Relaxed structures: Y2ScAlO6

Films of Y2ScAlO6 with (11-20) faces were cut to different thicknesses. Each has the bulk's composition, and bare surfaces. The in-plane lattice was held at the bulk's, and all atoms relaxed.

The (11-20) surface of Y2ScAlO6 (R-3), 5.5 Å film, relaxed in PBEsol (Quantum ESPRESSO):
20
Lattice="5.3702 0.0008 0 -0.1904 7.6589 0 0 0 18.1438" pbc="T T F"
O 0.942 3.751 6.815
O 4.54 7.458 6.861
O 3.049 2.016 7.606
Sc 2.794 7.652 7.698
Y -0.042 2.076 7.764
Y 0.038 5.664 7.774
Al 2.418 3.756 7.9
O 2.253 5.668 8.003
O 4.158 3.999 8.576
O 1.167 0.442 8.756
O 1.423 3.388 9.388
O 3.612 7.49 9.568
O 0.147 5.82 10.141
Al 0.172 0.074 10.244
Y 2.632 1.754 10.38
Sc 4.976 3.838 10.446
Y 2.362 5.825 10.37
O 4.912 1.814 10.537
O 1.647 0.079 11.329
O 3.23 4.032 11.283

The (11-20) surface of Y2ScAlO6 (R-3), 8.2 Å film, relaxed in PBEsol (Quantum ESPRESSO):
30
Lattice="5.3702 0.0008 0 -0.1904 7.6589 0 0 0 20.8772" pbc="T T F"
O 0.96 4.01 6.875
O 4.628 7.631 6.865
O 2.605 2.013 7.231
Sc 2.985 0.103 7.629
Y 0.247 1.991 7.62
Y 5.173 5.612 7.728
Al 2.503 3.762 7.865
O 2.751 5.654 7.99
O 4.258 3.588 8.575
O 1.198 0.552 9.021
O 3.805 0.176 9.432
O 1.644 3.416 9.446
O 0.123 5.818 9.886
Y 2.548 5.927 10.345
Al 0 0 10.439
Sc -0.095 3.829 10.439
Y 2.632 1.733 10.532
O 5.057 1.842 10.991
O 3.536 4.243 11.431
O 1.375 7.483 11.445
O 3.982 7.107 11.857
O 0.922 4.072 12.302
O 2.428 2.006 12.887
Al 2.677 3.898 13.012
Y 0.006 2.048 13.149
Sc 2.195 7.557 13.248
Y 4.932 5.669 13.257
O 2.575 5.646 13.646
O 0.552 0.028 14.012
O 4.22 3.65 14.002

The (11-20) surface of Y2ScAlO6 (R-3), 10.9 Å film, relaxed in PBEsol (Quantum ESPRESSO):
40
Lattice="5.3702 0.0008 0 -0.1904 7.6589 0 0 0 23.6105" pbc="T T F"
O 4.767 0.013 6.841
O 0.936 4.034 6.869
O 2.537 2.035 7.285
Y 0.203 1.99 7.578
Sc 2.959 0.118 7.683
Y 5.147 5.652 7.712
Al 2.481 3.802 7.852
O 2.774 5.68 7.961
O 4.244 3.57 8.57
O 1.165 0.475 8.947
O 3.79 0.258 9.487
O 1.693 3.626 9.486
O 5.222 5.834 9.875
Y 2.454 1.755 10.448
Sc 5.249 3.846 10.445
Y 2.668 5.834 10.36
Al -0.156 7.646 10.441
O 0.037 1.84 10.947
O 1.444 7.33 11.423
O 3.63 4.302 11.639
O 4.14 7.187 11.972
O 0.956 4.158 12.187
O 2.553 1.99 12.664
Y 0.136 2.074 13.163
Al 2.555 3.843 13.17
Sc 2.52 7.643 13.165
Y 5.101 5.655 13.251
O 2.548 5.655 13.736
O 0.897 0.204 14.124
O 4.17 3.573 14.123
O 1.425 3.355 14.663
O 3.716 0.26 15.041
O 4.996 5.809 15.649
Al 0.108 0.028 15.759
Sc 5.001 3.713 15.927
Y 2.622 5.837 15.898
Y 2.387 1.84 16.032
O 0.053 1.795 16.325
O 1.464 7.455 16.741
O 3.193 3.818 16.769
